Relaxed structures: Zn2HfO4

In Zn2HfO4, a fraction x of the Zn atoms was replaced by Mg. Every composition used one cell of 7 atoms with 2 of these sites, and the atoms and the lattice relaxed.

Zn2HfO4 (C2/m), relaxed in HSE06 (VASP):
{"group": "C2/m", "cell": {"a": 11.18, "b": 3.246, "c": 5.185, "beta": 107.03}, "sites": [["Hf", "2a", 0, 0, 0], ["O", "4i", 0.0784, 0.5, 0.8543], ["O", "4i", 0.147, 0, 0.3565], ["Zn", "4i", 0.163, 0.5, 0.5851]]}

Zn2HfO4 (C2/m), relaxed in PBEsol (GPAW):
{"group": "C2/m", "cell": {"a": 11.056, "b": 3.246, "c": 5.201, "beta": 107.15}, "sites": [["Hf", "2a", 0, 0, 0], ["O", "4i", 0.0835, 0.5, 0.8623], ["O", "4i", 0.1458, 0, 0.3645], ["Zn", "4i", 0.1643, 0.5, 0.5898]]}

Zn2HfO4 (C2/m), relaxed in MS-B86bl (VASP):
{"group": "C2/m", "cell": {"a": 11.163, "b": 3.258, "c": 5.244, "beta": 106.92}, "sites": [["Hf", "2a", 0, 0, 0], ["O", "4i", 0.0811, 0.5, 0.8598], ["O", "4i", 0.1457, 0, 0.3582], ["Zn", "4i", 0.1627, 0.5, 0.5874]]}

Zn2HfO4 (C2/m), relaxed in WC (SIESTA):
{"group": "C2/m", "cell": {"a": 10.884, "b": 3.242, "c": 5.264, "beta": 108.19}, "sites": [["Hf", "2a", 0, 0, 0], ["O", "4i", 0.0904, 0.5, 0.8816], ["O", "4i", 0.1414, 0, 0.3741], ["Zn", "4i", 0.1665, 0.5, 0.6021]]}

MgZnHfO4 (Cm), relaxed in PBEsol (GPAW):
{"group": "Cm", "cell": {"a": 11.194, "b": 3.273, "c": 5.12, "beta": 106.2}, "sites": [["Hf", "2a", 0.0006, 0, 0.9968], ["Mg", "2a", 0.1508, 0.5, 0.5407], ["O", "2a", 0.0669, 0.5, 0.8247], ["O", "2a", 0.1557, 0, 0.3333], ["O", "2a", 0.3417, 0.5, 0.6669], ["O", "2a", 0.4413, 0, 0.1946], ["Zn", "2a", 0.3431, 0, 0.443]]}

MgZnHfO4 (Cm), relaxed in MS-B86bl (VASP):
{"group": "Cm", "cell": {"a": 11.298, "b": 3.278, "c": 5.163, "beta": 106.54}, "sites": [["Hf", "2a", 0.0011, 0, 0.9969], ["Mg", "2a", 0.1554, 0.5, 0.5541], ["O", "2a", 0.0708, 0.5, 0.8344], ["O", "2a", 0.1516, 0, 0.3416], ["O", "2a", 0.3449, 0.5, 0.663], ["O", "2a", 0.436, 0, 0.1796], ["Zn", "2a", 0.3402, 0, 0.4304]]}

MgZnHfO4 (Cm), relaxed in WC (SIESTA):
{"group": "Cm", "cell": {"a": 11.215, "b": 3.274, "c": 5.14, "beta": 106.64}, "sites": [["Hf", "2a", 0.0006, 0, 0.9966], ["Mg", "2a", 0.1485, 0.5, 0.5386], ["O", "2a", 0.064, 0.5, 0.8227], ["O", "2a", 0.1567, 0, 0.3295], ["O", "2a", 0.3409, 0.5, 0.6702], ["O", "2a", 0.4446, 0, 0.198], ["Zn", "2a", 0.3448, 0, 0.4444]]}

Mg2HfO4 (C2/m), relaxed in MS-B86bl (VASP):
{"group": "C2/m", "cell": {"a": 11.098, "b": 3.309, "c": 5.157, "beta": 106.69}, "sites": [["Hf", "2a", 0, 0, 0], ["Mg", "4i", 0.1462, 0.5, 0.5239], ["O", "4i", 0.0525, 0.5, 0.7969], ["O", "4i", 0.1621, 0, 0.3203]]}

Mg2HfO4 (C2/m), relaxed in WC (SIESTA):
{"group": "C2/m", "cell": {"a": 11.093, "b": 3.296, "c": 5.153, "beta": 106.9}, "sites": [["Hf", "2a", 0, 0, 0], ["Mg", "4i", 0.1456, 0.5, 0.5245], ["O", "4i", 0.0504, 0.5, 0.7948], ["O", "4i", 0.1631, 0, 0.3182]]}
